Relaxed structures: Mg2Cd2SSe3

In Mg2Cd2SSe3, every Cd atom was replaced by Hg or Pb. Each began in the structure of Mg2Cd2SSe3, and the atoms and the lattice relaxed within its symmetry.

Mg2Cd2SSe3 (P3m1), relaxed in LDA (GPAW):
{"group": "P3m1", "cell": {"a": 4.162, "c": 13.477}, "sites": [["Cd", "1b", "1/3", "2/3", 0.5015], ["Cd", "1c", "2/3", "1/3", 0.2392], ["Mg", "1b", "1/3", "2/3", 0.004], ["Mg", "1c", "2/3", "1/3", 0.7541], ["S", "1b", "1/3", "2/3", 0.1837], ["Se", "1b", "1/3", "2/3", 0.6941], ["Se", "1c", "2/3", "1/3", 0.4323], ["Se", "1c", "2/3", "1/3", 0.9429]]}

Mg2Cd2SSe3 (P3m1), relaxed in MS1 (VASP):
{"group": "P3m1", "cell": {"a": 4.253, "c": 13.779}, "sites": [["Cd", "1b", "1/3", "2/3", 0.5027], ["Cd", "1c", "2/3", "1/3", 0.2388], ["Mg", "1b", "1/3", "2/3", 0.0027], ["Mg", "1c", "2/3", "1/3", 0.7552], ["S", "1b", "1/3", "2/3", 0.1808], ["Se", "1b", "1/3", "2/3", 0.6962], ["Se", "1c", "2/3", "1/3", 0.4326], ["Se", "1c", "2/3", "1/3", 0.9428]]}

Mg2Hg2SSe3 (P3m1), relaxed in LDA (GPAW):
{"group": "P3m1", "cell": {"a": 4.193, "c": 13.545}, "sites": [["Hg", "1b", "1/3", "2/3", 0.5038], ["Hg", "1c", "2/3", "1/3", 0.2377], ["Mg", "1b", "1/3", "2/3", 0.0018], ["Mg", "1c", "2/3", "1/3", 0.7548], ["S", "1b", "1/3", "2/3", 0.1811], ["Se", "1b", "1/3", "2/3", 0.6975], ["Se", "1c", "2/3", "1/3", 0.4322], ["Se", "1c", "2/3", "1/3", 0.9428]]}

Mg2Hg2SSe3 (P3m1), relaxed in MS1 (VASP):
{"group": "P3m1", "cell": {"a": 4.263, "c": 13.805}, "sites": [["Hg", "1b", "1/3", "2/3", 0.5042], ["Hg", "1c", "2/3", "1/3", 0.2395], ["Mg", "1b", "1/3", "2/3", 0.0017], ["Mg", "1c", "2/3", "1/3", 0.7547], ["S", "1b", "1/3", "2/3", 0.1799], ["Se", "1b", "1/3", "2/3", 0.6971], ["Se", "1c", "2/3", "1/3", 0.4327], ["Se", "1c", "2/3", "1/3", 0.9419]]}

Mg2Pb2SSe3 (P3m1), unstable to distortion according to a learned potential, relaxed in PBEsol (VASP):
{"group": "P3m1", "cell": {"a": 4.29, "c": 15.362}, "sites": [["Mg", "1b", "1/3", "2/3", 0.9865], ["Mg", "1c", "2/3", "1/3", 0.7738], ["Pb", "1b", "1/3", "2/3", 0.5214], ["Pb", "1c", "2/3", "1/3", 0.228], ["S", "1b", "1/3", "2/3", 0.1488], ["Se", "1b", "1/3", "2/3", 0.7242], ["Se", "1c", "2/3", "1/3", 0.4262], ["Se", "1c", "2/3", "1/3", 0.9429]]}

Mg2Pb2SSe3 (P3m1), unstable to distortion according to a learned potential, relaxed in r2SCAN (VASP):
{"group": "P3m1", "cell": {"a": 4.287, "c": 15.609}, "sites": [["Mg", "1b", "1/3", "2/3", 0.9854], ["Mg", "1c", "2/3", "1/3", 0.7752], ["Pb", "1b", "1/3", "2/3", 0.5222], ["Pb", "1c", "2/3", "1/3", 0.2266], ["S", "1b", "1/3", "2/3", 0.146], ["Se", "1b", "1/3", "2/3", 0.7269], ["Se", "1c", "2/3", "1/3", 0.4269], ["Se", "1c", "2/3", "1/3", 0.9426]]}

Mg2Pb2SSe3 (P3m1), unstable to distortion according to a learned potential, relaxed in LDA (GPAW):
{"group": "P3m1", "cell": {"a": 4.228, "c": 15.235}, "sites": [["Mg", "1b", "1/3", "2/3", 0.9866], ["Mg", "1c", "2/3", "1/3", 0.7736], ["Pb", "1b", "1/3", "2/3", 0.5219], ["Pb", "1c", "2/3", "1/3", 0.229], ["S", "1b", "1/3", "2/3", 0.1486], ["Se", "1b", "1/3", "2/3", 0.7237], ["Se", "1c", "2/3", "1/3", 0.4259], ["Se", "1c", "2/3", "1/3", 0.9424]]}

Mg2Pb2SSe3 (P3m1), unstable to distortion according to a learned potential, relaxed in MS1 (VASP):
{"group": "P3m1", "cell": {"a": 4.317, "c": 15.549}, "sites": [["Mg", "1b", "1/3", "2/3", 0.9864], ["Mg", "1c", "2/3", "1/3", 0.774], ["Pb", "1b", "1/3", "2/3", 0.5213], ["Pb", "1c", "2/3", "1/3", 0.2276], ["S", "1b", "1/3", "2/3", 0.1479], ["Se", "1b", "1/3", "2/3", 0.7253], ["Se", "1c", "2/3", "1/3", 0.4267], ["Se", "1c", "2/3", "1/3", 0.9425]]}

Mg2Hg2SSe3 (P3m1), held on the lattice of Mg2Cd2SSe3, relaxed in HSE06 (VASP):
{"group": "P3m1", "cell": {"a": 4.241, "c": 13.725}, "sites": [["Hg", "1b", "1/3", "2/3", 0.5044], ["Hg", "1c", "2/3", "1/3", 0.238], ["Mg", "1b", "1/3", "2/3", 0.0011], ["Mg", "1c", "2/3", "1/3", 0.7554], ["S", "1b", "1/3", "2/3", 0.1796], ["Se", "1b", "1/3", "2/3", 0.6983], ["Se", "1c", "2/3", "1/3", 0.4326], ["Se", "1c", "2/3", "1/3", 0.9424]]}

Mg2Hg2SSe3 (P3m1), held on the lattice of Mg2Cd2SSe3, relaxed in PBEsol (VASP):
{"group": "P3m1", "cell": {"a": 4.219, "c": 13.641}, "sites": [["Hg", "1b", "1/3", "2/3", 0.5041], ["Hg", "1c", "2/3", "1/3", 0.2377], ["Mg", "1b", "1/3", "2/3", 0.0016], ["Mg", "1c", "2/3", "1/3", 0.7549], ["S", "1b", "1/3", "2/3", 0.1808], ["Se", "1b", "1/3", "2/3", 0.6978], ["Se", "1c", "2/3", "1/3", 0.4322], ["Se", "1c", "2/3", "1/3", 0.9427]]}

Mg2Hg2SSe3 (P3m1), held on the lattice of Mg2Cd2SSe3, relaxed in r2SCAN (VASP):
{"group": "P3m1", "cell": {"a": 4.236, "c": 13.722}, "sites": [["Hg", "1b", "1/3", "2/3", 0.5053], ["Hg", "1c", "2/3", "1/3", 0.2378], ["Mg", "1b", "1/3", "2/3", 0.0006], ["Mg", "1c", "2/3", "1/3", 0.7556], ["S", "1b", "1/3", "2/3", 0.1786], ["Se", "1b", "1/3", "2/3", 0.6993], ["Se", "1c", "2/3", "1/3", 0.4322], ["Se", "1c", "2/3", "1/3", 0.9424]]}

Mg2Hg2SSe3 (P3m1), held on the lattice of Mg2Cd2SSe3, relaxed in LDA (GPAW):
{"group": "P3m1", "cell": {"a": 4.162, "c": 13.478}, "sites": [["Hg", "1b", "1/3", "2/3", 0.5044], ["Hg", "1c", "2/3", "1/3", 0.2377], ["Mg", "1b", "1/3", "2/3", 0.0016], ["Mg", "1c", "2/3", "1/3", 0.755], ["S", "1b", "1/3", "2/3", 0.1807], ["Se", "1b", "1/3", "2/3", 0.6978], ["Se", "1c", "2/3", "1/3", 0.4319], ["Se", "1c", "2/3", "1/3", 0.9426]]}

Mg2Hg2SSe3 (P3m1), held on the lattice of Mg2Cd2SSe3, relaxed in MS1 (VASP):
{"group": "P3m1", "cell": {"a": 4.253, "c": 13.779}, "sites": [["Hg", "1b", "1/3", "2/3", 0.5043], ["Hg", "1c", "2/3", "1/3", 0.2395], ["Mg", "1b", "1/3", "2/3", 0.0016], ["Mg", "1c", "2/3", "1/3", 0.7547], ["S", "1b", "1/3", "2/3", 0.1799], ["Se", "1b", "1/3", "2/3", 0.6971], ["Se", "1c", "2/3", "1/3", 0.4327], ["Se", "1c", "2/3", "1/3", 0.9418]]}
